Relaxed structures: AuCuSb

Films of AuCuSb with (010) faces were cut to different thicknesses. Each has the bulk's composition, and bare surfaces. Indices refer to the conventional cell of the ordered crystal (Pmm2). On the tetragonal axes of the simpler crystal in which Cu and Au aren't told apart, (010) is of the type {100}. The in-plane lattice was held at the bulk's, and all atoms relaxed.

The (010) surface of AuCuSb (Pmm2), 6.3 Å film, relaxed in PBEsol:
9
Lattice="4.0512 0 0 0 6.4411 0 0 0 17.2105" pbc="T T F"
Sb 0 4.636 6.309
Au 0 1.865 6.697
Cu 2.026 6.337 6.809
Sb 2.026 2.029 8.605
Cu 2.026 4.524 8.605
Au 0 6.166 8.605
Cu 2.026 6.337 10.402
Au 0 1.865 10.514
Sb 0 4.636 10.902

The (010) surface of AuCuSb (Pmm2), 10.5 Å film, relaxed in PBEsol:
15
Lattice="4.0512 0 0 0 6.4411 0 0 0 21.4209" pbc="T T F"
Sb 0 4.699 6.341
Au 0 1.937 6.686
Cu 2.026 6.431 6.788
Cu 2.026 4.583 8.506
Sb 2.026 2.03 8.635
Au 0 6.25 8.634
Au 0 1.668 10.71
Sb 0 4.421 10.71
Cu 2.026 6.211 10.71
Sb 2.026 2.03 12.786
Au 0 6.25 12.787
Cu 2.026 4.583 12.915
Cu 2.026 6.431 14.632
Au 0 1.937 14.734
Sb 0 4.699 15.08

The (010) surface of AuCuSb (Pmm2), 14.7 Å film, relaxed in PBEsol:
21
Lattice="4.0512 0 0 0 6.4411 0 0 0 25.6314" pbc="T T F"
Sb 0 4.732 6.253
Au 0 1.947 6.665
Cu 2.026 0.109 6.772
Cu 2.026 4.522 8.121
Sb 2.026 2.027 8.641
Au 0 6.127 8.663
Au 0 1.723 10.594
Cu 2.026 6.25 10.604
Sb 0 4.463 10.856
Au 0 0.025 12.816
Sb 2.026 2.049 12.816
Cu 2.026 4.726 12.816
Sb 0 4.463 14.775
Au 0 1.723 15.037
Cu 2.026 6.25 15.027
Sb 2.026 2.027 16.991
Au 0 6.127 16.968
Cu 2.026 4.522 17.51
Cu 2.026 0.109 18.859
Au 0 1.947 18.967
Sb 0 4.732 19.379
